LiAgCoF4 (P2)

The starting structure is that of Li2VF4 (P4122), with V replaced by Co, and the Li on one of its sites replaced by Ag.

VASP relaxed the atoms and the lattice in PBE+U, with PBE PAW potentials (Li_sv, F, Co, Ag), a 520 eV cutoff, Gaussian smearing of 0.05 eV, U = 3.32 eV on Co d and 4×4×3 k-points along the computed cell's own vectors. r2SCAN was run once at that geometry, with no U, from the same starting spins. The spins are collinear and spin–orbit coupling is left out, so no moment has an orbital part. An atom's moment is the part within a sphere round it, so the atoms' moments needn't add up to the cell's. In a test, such moments on V to Ni lay typically 0.2 to 0.4 μB from measured ordered moments. In a test, a search of spin orders like the one below ended with antiparallel spins for three in four known antiferromagnets, and with parallel ones for seven in eight ferromagnets.

Computing times, on virtual CPUs of a shared Intel Xeon server
Method | k-points | Work | Runs | Total CPU time
PBE+U (VASP) | 4×4×3 | 1 cell of 28 atoms, relaxed | 9 | 38 h
r2SCAN (VASP) | 4×4×3 | 1 cell of 28 atoms, fixed geometry | 1 | 5.1 h
A total includes any relaxation, mostly from another method's geometry, and further runs for band edges, spin states, other properties or references, whose cells and meshes can differ.

The relaxed crystal lies within 0.1 Å of the higher symmetry P4122. In a test of crystals so near a higher symmetry, about one in twenty had stopped over 1 meV per atom short of its minimum. The PBE+U formation energy is against the pure elements, each relaxed by the same method but with no U on Co. It includes the fitted corrections of Wang et al. (2021) that the Materials Project uses: −0.462 eV for each F and −1.638 eV for each Co. In a test on known compounds, such values lay typically 0.05 eV per atom from measured enthalpies, and over 0.18 in one case of ten. It doesn't show whether the crystal is stable against other compounds.

The crystal is monoclinic (P2). Its 28-atom cell in fractional coordinates:
a, b, c = 6.434, 6.434, 9.138 Å; α, β, γ = 90.12°, 90°, 90°
Li 0.2564 0.5 0.75
Li 0.4997 0.2565 0.0001
Li 0.4997 0.7435 0.4999
Li 0.7435 0.5 0.25
F 0.0305 0.2372 0.7718
F 0.0305 0.7628 0.7282
F 0.2383 0.0312 0.9782
F 0.2383 0.9688 0.5218
F 0.2399 0.4516 0.9753
F 0.2399 0.5484 0.5247
F 0.4512 0.2404 0.7747
F 0.4512 0.7596 0.7253
F 0.5487 0.2402 0.2252
F 0.5487 0.7598 0.2748
F 0.7593 0.5491 0.4752
F 0.7593 0.4509 0.0248
F 0.7634 0.9699 0.478
F 0.7634 0.0301 0.022
F 0.9693 0.2376 0.228
F 0.9693 0.7624 0.272
Co 0.0001 0.2468 0.9999
Co 0.0001 0.7532 0.5001
Co 0.2469 0 0.75
Co 0.7533 0 0.25
Ag 0.2705 0.2695 0.3751
Ag 0.2705 0.7305 0.1249
Ag 0.7292 0.2716 0.625
Ag 0.7292 0.7284 0.875

Spin moments in μB, in the same order of atoms:
PBE+U: 0.00 0.00 0.00 0.00 0.05 0.05 0.05 0.05 0.03 0.03 0.03 0.03 −0.03 −0.03 0.03 0.03 0.00 0.00 0.00 0.00 2.79 2.79 2.79 −2.79 0.00 0.00 0.00 0.00
r2SCAN: 0.00 0.00 0.00 0.00 0.06 0.06 0.06 0.06 0.04 0.04 0.04 0.04 −0.04 −0.04 0.04 0.04 0.00 0.00 0.00 0.00 2.76 2.76 2.76 −2.76 0.00 0.00 0.00 0.00

Net spin moment of the 28-atom cell: PBE+U gives 6.00 μB, r2SCAN gives 6.00 μB
Formation energy: PBE+U gives −2.234 eV/atom
Volume: PBE+U gives 13.51 Å³ per atom

In PBE+U the state given has antiparallel spins that don't cancel, and a gap at the computed k-points. Its spins started with sizes of 4 μB on Co. The crystal was first relaxed from a start with parallel spins, and two other patterns of signs were then tried at that geometry. The lower lay 118 meV per atom of Co below the first state, so it was relaxed in its turn and is the one given. The first had parallel spins, with a net moment of 12.00 μB for this cell. An order that wasn't tried may lie lower. The relaxation kept the symmetry of the atoms and their starting spins. Any distortions of under 0.02 Å were then averaged out. The crystal started in the space group P4122 and ended in P2. That change may belong to this one state at 0 K, and need not be seen in a sample.